Relaxed structures: Zr5Sb4

Biaxial strain was applied to Zr5Sb4 in the (11-20) plane. Positive strain is tensile. The atoms and the rest of the lattice relaxed, so that the only stress is the imposed one.

Zr5Sb4 (P63/mcm), -1% biaxial strain in the (11-20) plane, relaxed in r2SCAN (VASP):
{"group": "Cmcm", "cell": {"a": 15.117, "b": 8.895, "c": 5.898}, "sites": [["Sb", "4a", 0, 0, 0], ["Sb", "4c", 0, 0.3906, 0.25], ["Sb", "8g", 0.1945, 0.195, 0.75], ["Zr", "4c", 0, 0.2814, 0.75], ["Zr", "8e", 0.168, 0.5, 0], ["Zr", "8g", 0.14, 0.1407, 0.25]]}

Zr5Sb4 (P63/mcm), -1% biaxial strain in the (11-20) plane, relaxed in PBEsol (VASP):
{"group": "Cmcm", "cell": {"a": 14.952, "b": 8.793, "c": 5.84}, "sites": [["Sb", "4a", 0, 0, 0], ["Sb", "4c", 0, 0.3898, 0.25], ["Sb", "8g", 0.194, 0.1945, 0.75], ["Zr", "4c", 0, 0.2814, 0.75], ["Zr", "8e", 0.1679, 0.5, 0], ["Zr", "8g", 0.14, 0.1408, 0.25]]}

Zr5Sb4 (P63/mcm), -2% biaxial strain in the (11-20) plane, relaxed in r2SCAN (VASP):
{"group": "Cmcm", "cell": {"a": 14.965, "b": 8.979, "c": 5.839}, "sites": [["Sb", "4a", 0, 0, 0], ["Sb", "4c", 0, 0.391, 0.25], ["Sb", "8g", 0.1939, 0.195, 0.75], ["Zr", "4c", 0, 0.2826, 0.75], ["Zr", "8e", 0.1693, 0.5, 0], ["Zr", "8g", 0.1397, 0.1415, 0.25]]}

Zr5Sb4 (P63/mcm), -2% biaxial strain in the (11-20) plane, relaxed in PBEsol (VASP):
{"group": "Cmcm", "cell": {"a": 14.801, "b": 8.874, "c": 5.781}, "sites": [["Sb", "4a", 0, 0, 0], ["Sb", "4c", 0, 0.3903, 0.25], ["Sb", "8g", 0.1934, 0.1944, 0.75], ["Zr", "4c", 0, 0.2824, 0.75], ["Zr", "8e", 0.169, 0.5, 0], ["Zr", "8g", 0.1398, 0.1417, 0.25]]}

Zr5Sb4 (P63/mcm), -3% biaxial strain in the (11-20) plane, relaxed in r2SCAN (VASP):
{"group": "Cmcm", "cell": {"a": 14.812, "b": 9.074, "c": 5.779}, "sites": [["Sb", "4a", 0, 0, 0], ["Sb", "4c", 0, 0.3914, 0.25], ["Sb", "8g", 0.1931, 0.1949, 0.75], ["Zr", "4c", 0, 0.2839, 0.75], ["Zr", "8e", 0.1706, 0.5, 0], ["Zr", "8g", 0.1394, 0.143, 0.25]]}

Zr5Sb4 (P63/mcm), -3% biaxial strain in the (11-20) plane, relaxed in PBEsol (VASP):
{"group": "Cmcm", "cell": {"a": 14.65, "b": 8.962, "c": 5.722}, "sites": [["Sb", "4a", 0, 0, 0], ["Sb", "4c", 0, 0.391, 0.25], ["Sb", "8g", 0.1927, 0.1943, 0.75], ["Zr", "4c", 0, 0.2835, 0.75], ["Zr", "8e", 0.1703, 0.5, 0], ["Zr", "8g", 0.1395, 0.1432, 0.25]]}

Zr5Sb4 (P63/mcm), -3% biaxial strain in the (11-20) plane, other dimensions held, relaxed in r2SCAN (VASP):
{"group": "Cmcm", "cell": {"a": 14.812, "b": 8.816, "c": 5.779}, "sites": [["Sb", "4a", 0, 0, 0], ["Sb", "4c", 0, 0.39, 0.25], ["Sb", "8g", 0.1937, 0.1945, 0.75], ["Zr", "4c", 0, 0.2823, 0.75], ["Zr", "8e", 0.1686, 0.5, 0], ["Zr", "8g", 0.14, 0.1413, 0.25]]}

Zr5Sb4 (P63/mcm), -3% biaxial strain in the (11-20) plane, other dimensions held, relaxed in PBEsol (VASP):
{"group": "Cmcm", "cell": {"a": 14.65, "b": 8.72, "c": 5.722}, "sites": [["Sb", "4a", 0, 0, 0], ["Sb", "4c", 0, 0.3892, 0.25], ["Sb", "8g", 0.1932, 0.1939, 0.75], ["Zr", "4c", 0, 0.2823, 0.75], ["Zr", "8e", 0.1685, 0.5, 0], ["Zr", "8g", 0.1401, 0.1415, 0.25]]}
